Relaxed structures: AlVC2

Films of AlVC2 with (11-20) faces were cut to different thicknesses. Each has the bulk's composition, and bare surfaces. Indices refer to the conventional cell of the ordered crystal (P63mc). The in-plane lattice was held at the bulk's, and all atoms relaxed.

The (11-20) surface of AlVC2 (P63mc), 4.9 Å film, relaxed in PBEsol (Quantum ESPRESSO):
24
Lattice="9.8187 0 0 0 5.6972 0 0 0 16.2952" pbc="T T F"
C 9.712 2.825 6.434
C 4.803 2.872 6.434
V 7.903 2.768 6.528
V 2.993 2.929 6.528
C 7.52 0.963 6.563
C 2.61 4.734 6.563
Al 5.559 1.126 6.733
Al 0.65 4.571 6.733
V 3.022 0.033 8.148
C 9.81 0.018 8.148
Al 0.499 1.916 8.148
C 2.575 1.944 8.148
Al 5.408 3.781 8.148
C 7.484 3.753 8.148
C 4.901 5.679 8.148
V 7.932 5.664 8.148
Al 5.559 1.126 9.562
Al 0.65 4.571 9.562
C 7.52 0.963 9.732
C 2.61 4.734 9.732
V 7.903 2.768 9.767
V 2.993 2.929 9.767
C 9.712 2.825 9.861
C 4.803 2.872 9.861

The (11-20) surface of AlVC2 (P63mc), 6.6 Å film, relaxed in PBEsol (Quantum ESPRESSO):
32
Lattice="9.8187 0 0 0 5.6972 0 0 0 17.9428" pbc="T T F"
C 9.717 2.835 6.35
C 4.807 2.862 6.35
V 7.906 2.79 6.465
V 2.997 2.907 6.465
C 7.511 1.009 6.709
C 2.602 4.689 6.709
Al 5.546 1.177 6.917
Al 0.636 4.52 6.917
Al 0.515 1.876 7.993
C 2.599 1.909 8.04
Al 5.424 3.821 7.993
C 7.509 3.788 8.04
V 3.025 0.014 8.23
V 7.934 5.683 8.23
C 9.8 0.013 8.273
C 4.89 5.684 8.273
C 4.89 2.836 9.67
V 7.934 2.834 9.713
V 3.025 2.863 9.713
C 9.8 2.861 9.67
C 7.509 0.94 9.902
C 2.599 4.757 9.902
Al 5.424 0.973 9.95
Al 0.515 4.724 9.95
Al 0.636 1.672 11.025
Al 5.546 4.025 11.025
C 2.602 1.84 11.233
C 7.511 3.857 11.233
V 2.997 0.058 11.478
V 7.906 5.639 11.478
C 4.807 0.013 11.593
C 9.717 5.684 11.593

The (11-20) surface of AlVC2 (P63mc), 8.2 Å film, relaxed in PBEsol (Quantum ESPRESSO):
40
Lattice="9.8187 0 0 0 5.6972 0 0 0 19.5904" pbc="T T F"
C 9.709 2.816 6.415
C 4.8 2.881 6.415
V 7.908 2.797 6.516
V 2.998 2.9 6.516
C 7.513 1.005 6.614
C 2.604 4.692 6.614
Al 5.558 1.162 6.814
Al 0.649 4.535 6.814
V 3.033 0.022 8.149
Al 0.512 1.903 8.106
C 2.586 1.922 8.14
Al 5.421 3.794 8.106
C 7.496 3.776 8.14
V 7.942 5.675 8.149
C 9.796 0.016 8.159
C 4.887 5.681 8.159
C 7.511 0.932 9.795
Al 5.449 0.951 9.795
V 7.936 2.832 9.795
C 9.785 2.845 9.795
V 3.027 2.865 9.795
C 4.876 2.853 9.795
Al 0.54 4.747 9.795
C 2.602 4.765 9.795
V 3.033 0.022 11.441
C 9.796 0.016 11.431
C 4.887 5.681 11.431
V 7.942 5.675 11.441
Al 0.512 1.903 11.484
C 2.586 1.922 11.45
Al 5.421 3.794 11.484
C 7.496 3.776 11.45
Al 5.558 1.162 12.777
Al 0.649 4.535 12.777
C 7.513 1.005 12.976
C 2.604 4.692 12.976
V 7.908 2.797 13.074
V 2.998 2.9 13.074
C 9.709 2.816 13.175
C 4.8 2.881 13.175
